Relaxed structures: ScAlN2

In ScAlN2, every Sc atom was replaced by Ga or Y. Each began in the structure of ScAlN2, and the atoms and the lattice relaxed within its symmetry.

ScAlN2 (P2/m), relaxed in PBEsol (our DFT code):
{"group": "P2/m", "cell": {"a": 5.237, "b": 3.026, "c": 7.417, "beta": 90.51}, "sites": [["Al", "1e", 0.5, 0.5, 0], ["Al", "2m", 0.3348, 0, 0.3298], ["N", "1c", 0, 0, 0.5], ["N", "1h", 0.5, 0.5, 0.5], ["N", "2m", 0.3517, 0, 0.8393], ["N", "2n", 0.1854, 0.5, 0.1719], ["Sc", "1a", 0, 0, 0], ["Sc", "2n", 0.1732, 0.5, 0.6664]]}

ScAlN2 (P2/m), relaxed in AM05 (VASP):
{"group": "P2/m", "cell": {"a": 5.242, "b": 3.027, "c": 7.421, "beta": 90.51}, "sites": [["Al", "1e", 0.5, 0.5, 0], ["Al", "2m", 0.3349, 0, 0.3296], ["N", "1c", 0, 0, 0.5], ["N", "1h", 0.5, 0.5, 0.5], ["N", "2m", 0.3522, 0, 0.8394], ["N", "2n", 0.186, 0.5, 0.172], ["Sc", "1a", 0, 0, 0], ["Sc", "2n", 0.1732, 0.5, 0.6664]]}

ScAlN2 (P2/m), relaxed in r2SCAN-L (VASP):
{"group": "P2/m", "cell": {"a": 5.256, "b": 3.032, "c": 7.433, "beta": 90.48}, "sites": [["Al", "1e", 0.5, 0.5, 0], ["Al", "2m", 0.3355, 0, 0.329], ["N", "1c", 0, 0, 0.5], ["N", "1h", 0.5, 0.5, 0.5], ["N", "2m", 0.3537, 0, 0.8399], ["N", "2n", 0.1876, 0.5, 0.1726], ["Sc", "1a", 0, 0, 0], ["Sc", "2n", 0.1735, 0.5, 0.666]]}

GaAlN2 (P2/m), relaxed in PBEsol (our DFT code):
{"group": "P2/m", "cell": {"a": 5.067, "b": 2.924, "c": 7.165, "beta": 90.02}, "sites": [["Al", "1e", 0.5, 0.5, 0], ["Al", "2m", 0.3338, 0, 0.3351], ["Ga", "1a", 0, 0, 0], ["Ga", "2n", 0.1669, 0.5, 0.6686], ["N", "1c", 0, 0, 0.5], ["N", "1h", 0.5, 0.5, 0.5], ["N", "2m", 0.3426, 0, 0.8364], ["N", "2n", 0.1766, 0.5, 0.1697]]}

GaAlN2 (P2/m), relaxed in AM05 (VASP):
{"group": "P2/m", "cell": {"a": 5.064, "b": 2.922, "c": 7.16, "beta": 90.01}, "sites": [["Al", "1e", 0.5, 0.5, 0], ["Al", "2m", 0.3338, 0, 0.3351], ["Ga", "1a", 0, 0, 0], ["Ga", "2n", 0.1669, 0.5, 0.6686], ["N", "1c", 0, 0, 0.5], ["N", "1h", 0.5, 0.5, 0.5], ["N", "2m", 0.3426, 0, 0.8364], ["N", "2n", 0.1767, 0.5, 0.1698]]}

GaAlN2 (P2/m), relaxed in r2SCAN (our DFT code):
{"group": "P2/m", "cell": {"a": 5.062, "b": 2.92, "c": 7.156, "beta": 90.01}, "sites": [["Al", "1e", 0.5, 0.5, 0], ["Al", "2m", 0.334, 0, 0.3346], ["Ga", "1a", 0, 0, 0], ["Ga", "2n", 0.167, 0.5, 0.6682], ["N", "1c", 0, 0, 0.5], ["N", "1h", 0.5, 0.5, 0.5], ["N", "2m", 0.3425, 0, 0.8365], ["N", "2n", 0.1766, 0.5, 0.1698]]}

GaAlN2 (P2/m), relaxed in r2SCAN-L (VASP):
{"group": "P2/m", "cell": {"a": 5.071, "b": 2.926, "c": 7.165, "beta": 90.03}, "sites": [["Al", "1e", 0.5, 0.5, 0], ["Al", "2m", 0.3332, 0, 0.6653], ["Ga", "1a", 0, 0, 0], ["Ga", "2n", 0.1678, 0.5, 0.3315], ["N", "1c", 0, 0, 0.5], ["N", "1h", 0.5, 0.5, 0.5], ["N", "2m", 0.3442, 0, 0.163], ["N", "2n", 0.1781, 0.5, 0.8298]]}

YAlN2 (P2/m), unstable to distortion according to a learned potential, relaxed in AM05 (VASP):
{"group": "P2/m", "cell": {"a": 5.561, "b": 3.182, "c": 7.807, "beta": 90.8}, "sites": [["Al", "1e", 0.5, 0.5, 0], ["Al", "2m", 0.3401, 0, 0.3179], ["N", "1c", 0, 0, 0.5], ["N", "1h", 0.5, 0.5, 0.5], ["N", "2m", 0.3642, 0, 0.8451], ["N", "2n", 0.2007, 0.5, 0.1747], ["Y", "1a", 0, 0, 0], ["Y", "2n", 0.1809, 0.5, 0.6629]]}

YAlN2 (P2/m), unstable to distortion according to a learned potential, relaxed in r2SCAN (our DFT code):
{"group": "P2/m", "cell": {"a": 5.608, "b": 3.192, "c": 7.836, "beta": 90.6}, "sites": [["Al", "1e", 0.5, 0.5, 0], ["Al", "2m", 0.3434, 0, 0.314], ["N", "1c", 0, 0, 0.5], ["N", "1h", 0.5, 0.5, 0.5], ["N", "2m", 0.3655, 0, 0.8452], ["N", "2n", 0.203, 0.5, 0.1742], ["Y", "1a", 0, 0, 0], ["Y", "2n", 0.1805, 0.5, 0.6609]]}

YAlN2 (P2/m), unstable to distortion according to a learned potential, relaxed in r2SCAN-L (VASP):
{"group": "P2/m", "cell": {"a": 5.59, "b": 3.189, "c": 7.827, "beta": 90.72}, "sites": [["Al", "1e", 0.5, 0.5, 0], ["Al", "2m", 0.3431, 0, 0.3153], ["N", "1c", 0, 0, 0.5], ["N", "1h", 0.5, 0.5, 0.5], ["N", "2m", 0.3657, 0, 0.8454], ["N", "2n", 0.203, 0.5, 0.1746], ["Y", "1a", 0, 0, 0], ["Y", "2n", 0.1804, 0.5, 0.6615]]}

YAlN2 (P2/m), held on the lattice of ScAlN2, relaxed in PBEsol (our DFT code):
{"group": "P2/m", "cell": {"a": 5.237, "b": 3.026, "c": 7.417, "beta": 90.51}, "sites": [["Al", "1e", 0.5, 0.5, 0], ["Al", "2m", 0.3353, 0, 0.3301], ["N", "1c", 0, 0, 0.5], ["N", "1h", 0.5, 0.5, 0.5], ["N", "2m", 0.3687, 0, 0.8465], ["N", "2n", 0.2037, 0.5, 0.1779], ["Y", "1a", 0, 0, 0], ["Y", "2n", 0.1775, 0.5, 0.6714]]}

YAlN2 (P2/m), held on the lattice of ScAlN2, relaxed in AM05 (VASP):
{"group": "P2/m", "cell": {"a": 5.242, "b": 3.027, "c": 7.421, "beta": 90.51}, "sites": [["Al", "1e", 0.5, 0.5, 0], ["Al", "2m", 0.3353, 0, 0.33], ["N", "1c", 0, 0, 0.5], ["N", "1h", 0.5, 0.5, 0.5], ["N", "2m", 0.3685, 0, 0.8464], ["N", "2n", 0.2035, 0.5, 0.1778], ["Y", "1a", 0, 0, 0], ["Y", "2n", 0.1775, 0.5, 0.6713]]}

YAlN2 (P2/m), held on the lattice of ScAlN2, relaxed in r2SCAN (our DFT code):
{"group": "P2/m", "cell": {"a": 5.261, "b": 3.033, "c": 7.435, "beta": 90.42}, "sites": [["Al", "1e", 0.5, 0.5, 0], ["Al", "2m", 0.3373, 0, 0.3281], ["N", "1c", 0, 0, 0.5], ["N", "1h", 0.5, 0.5, 0.5], ["N", "2m", 0.3692, 0, 0.8467], ["N", "2n", 0.2048, 0.5, 0.1779], ["Y", "1a", 0, 0, 0], ["Y", "2n", 0.1769, 0.5, 0.6705]]}

YAlN2 (P2/m), held on the lattice of ScAlN2, relaxed in r2SCAN-L (VASP):
{"group": "P2/m", "cell": {"a": 5.256, "b": 3.032, "c": 7.433, "beta": 90.48}, "sites": [["Al", "1e", 0.5, 0.5, 0], ["Al", "2m", 0.3363, 0, 0.329], ["N", "1c", 0, 0, 0.5], ["N", "1h", 0.5, 0.5, 0.5], ["N", "2m", 0.3697, 0, 0.8467], ["N", "2n", 0.2047, 0.5, 0.1782], ["Y", "1a", 0, 0, 0], ["Y", "2n", 0.1773, 0.5, 0.6706]]}
